Computed properties of K4AgAuBr10 (P4mm)

K4AgAuBr10 was built from Cs2AgBr5 (I4mm) by replacing Cs by K, then replacing 50% of the Ag by Au in an ordered pattern.

How was it computed?
We optimised the atoms and lattice with plane-wave HSE06 in VASP, keeping the symmetry. We then ran G0W0@r2SCAN (VASP) on the result. For comparison we relaxed it with r2SCAN (VASP).

Computing times, on virtual CPUs of a shared Intel Xeon server
Method | k-points | One run
HSE06 (VASP) | 2×2×2 | 4.7 min on 12 CPUs
r2SCAN (VASP) | 3×3×3 | 4 min on 2 CPUs
LAK (VASP) | 3×3×3 | 10 min on 1 CPU
MS1 (VASP) | 3×3×3 | 4.6 min on 2 CPUs
B3PW91 (VASP) | 2×2×2 | 3.5 min on 12 CPUs
G0W0@r2SCAN (VASP) | 2×2×1 | 42 min on 16 CPUs
evGW0@PBEsol (VASP) | 2×2×1 | 40 min on 16 CPUs
One run is the wall time to compute the 16-atom cell from scratch, at fixed geometry with those k-points, plus any analysis of its bands, orbitals and charges, which differs between methods. Semilocal runs correct the energies, forces and stresses of HSE06 (VASP) for a coarse k-mesh, and a single run's time leaves them out.

The G0W0@r2SCAN gap is rough, as its basis and k-mesh aren't fully converged. The formation energy's elemental references include the Br2 molecule. The HSE06 k-mesh is coarse, which can put its gap about 0.05 eV off.

Where are the atoms?
The crystal is tetragonal (P4mm). Its primitive cell in POSCAR format:
K4AgAuBr10
1.0
-7.8682 0 0
0 -7.8682 0
0 0 8.8646
Br Au Ag K
10 1 1 4
Direct
0 0 0.1294
0.5 0.5 0.6079
0.221 0.779 0.7427
0.7245 0.2755 0.2414
0.779 0.779 0.7427
0.2755 0.2755 0.2414
0.779 0.221 0.7427
0.2755 0.7245 0.2414
0.7245 0.7245 0.2414
0.221 0.221 0.7427
0 0 0.7598
0.5 0.5 0.2723
0 0.5 0.0035
0.5 0 0.4934
0.5 0 0.0035
0 0.5 0.4934

What does the calculation predict?
Property | HSE06 | G0W0@r2SCAN | r2SCAN
Band gap (eV) | 0.64 | 0.97 | 0.35
Formation energy (eV/atom) | −1.056 | n/a | −1.210
Volume per atom (Å³) | 34.30 | n/a | 33.45
Harmonic-mean hole mass (m_e) | 0.36 | n/a | n/a

In HSE06 the gap is indirect; the valence edge is mainly Br p; the conduction edge is mainly Br p and Ag d. The self-consistent evGW0@PBEsol in the program VASP gives a band gap of 1.03 eV. The machine-learned potential MACE-MPA-0 has no result, as it relaxes the crystal to another structure.